Relaxed structures: IrWO5

In IrWO5, every Ir atom was replaced by Nb, Mo or Ru. Each began in the structure of IrWO5, and the atoms and the lattice relaxed within its symmetry.

IrWO5 (Amm2), relaxed in PBEsol (GPAW):
{"group": "Amm2", "cell": {"a": 3.754, "b": 3.911, "c": 12.309}, "sites": [["Ir", "2a", 0, 0, 0.8486], ["O", "2a", 0, 0, 0.0045], ["O", "2a", 0, 0, 0.3155], ["O", "2a", 0, 0, 0.6807], ["O", "2b", 0.5, 0, 0.1546], ["O", "2b", 0.5, 0, 0.8464], ["W", "2a", 0, 0, 0.1496]]}

NbWO5 (Amm2), relaxed in PBEsol (GPAW):
{"group": "Amm2", "cell": {"a": 3.817, "b": 3.794, "c": 12.92}, "sites": [["Nb", "2a", 0, 0, 0.1428], ["O", "2a", 0, 0, 0.321], ["O", "2a", 0, 0, 0.6893], ["O", "2a", 0, 0, 0.9963], ["O", "2b", 0.5, 0, 0.1468], ["O", "2b", 0.5, 0, 0.8514], ["W", "2a", 0, 0, 0.8523]]}

MoWO5 (Amm2), relaxed in PBEsol (GPAW):
{"group": "Amm2", "cell": {"a": 3.777, "b": 3.733, "c": 12.933}, "sites": [["Mo", "2a", 0, 0, 0.1436], ["O", "2a", 0, 0, 0.3122], ["O", "2a", 0, 0, 0.6923], ["O", "2a", 0, 0, 0.9976], ["O", "2b", 0.5, 0, 0.1443], ["O", "2b", 0.5, 0, 0.8539], ["W", "2a", 0, 0, 0.8561]]}

NbWO5 (Amm2), held on the lattice of IrWO5, relaxed in PBEsol (GPAW):
{"group": "Amm2", "cell": {"a": 3.753, "b": 3.911, "c": 12.314}, "sites": [["Nb", "2a", 0, 0, 0.8529], ["O", "2a", 0, 0, 0.0036], ["O", "2a", 0, 0, 0.3265], ["O", "2a", 0, 0, 0.6661], ["O", "2b", 0.5, 0, 0.1593], ["O", "2b", 0.5, 0, 0.8352], ["W", "2a", 0, 0, 0.1564]]}
